Crystal record: YPd7 (Fm-3m)

YPd7 was modelled from CaPd7 (Fm-3m) by replacing Ca by Y.

We optimised the atoms and lattice with plane-wave r2SCAN, keeping the symmetry. For comparison we relaxed it with the hybrid HSE06 and PBEsol.

Computing times, on virtual CPUs of a shared AMD EPYC server
Method | k-points | One run
r2SCAN | 9×9×9 | 34 s on 1 CPU
PBEsol | 9×9×9 | 25 s on 1 CPU
r2SCAN+D3(BJ)-ATM+SOC | 9×9×9 | 76 s on 1 CPU
HSE06 | 7×7×7 | 34 s on 8 CPUs
HSE12 | 7×7×7 | 29 s on 8 CPUs
One run is the wall time to compute the 8-atom cell from scratch, at fixed geometry with those k-points, plus any analysis of its bands, orbitals and charges, which differs between methods.

The resistivity is only the part that phonons cause in a perfect, ordered crystal, by the Boltzmann equation with harmonic phonons and no thermal expansion. In tests, half of 74 compounds measured 1.1 to 2 times r2SCAN's value, or 1.2 to 2.1 times PBEsol's, in part from their defects. A quarter measured more, carbides often several times as much, and a few about a third less than was computed. HSE06 tends to make a metal's bands too wide and its moments too large, so a GGA is often nearer to measurement. The density of states is a broadened average over interpolated bands, and can be 20% or more from the value at the Fermi level itself.

The crystal is cubic (Fm-3m). Its primitive cell in POSCAR format:
YPd7
1.0
0 3.9979 3.9979
3.9979 0 3.9979
3.9979 3.9979 0
Y Pd
1 7
Direct
0 0 0
0.5 0.5 0.5
0.5 0 0
0.5 0 0.5
0 0.5 0.5
0 0.5 0
0.5 0.5 0
0 0 0.5

Property | Method and value
Formation energy (eV/atom) | r2SCAN gives −0.461, HSE06 gives −0.575, PBEsol gives −0.432
Volume per atom (Å³) | r2SCAN gives 15.98, HSE06 gives 16.01, PBEsol gives 15.55
Resistivity from phonons at 300 K (mean over directions), in μΩ cm | r2SCAN gives 11.5, PBEsol gives 11.5
Bulk modulus (GPa) | HSE06 gives 147, PBEsol gives 171
Density of states at E_F (states/eV per atom) | r2SCAN gives 0.98, HSE06 gives 0.66, PBEsol gives 1.11

It has no band gap in r2SCAN, and the states at the Fermi level are mainly Pd d. It has none in HSE06 or HSE12 either.

At 0 K, r2SCAN finds no imaginary vibration in a supercell of 64 atoms.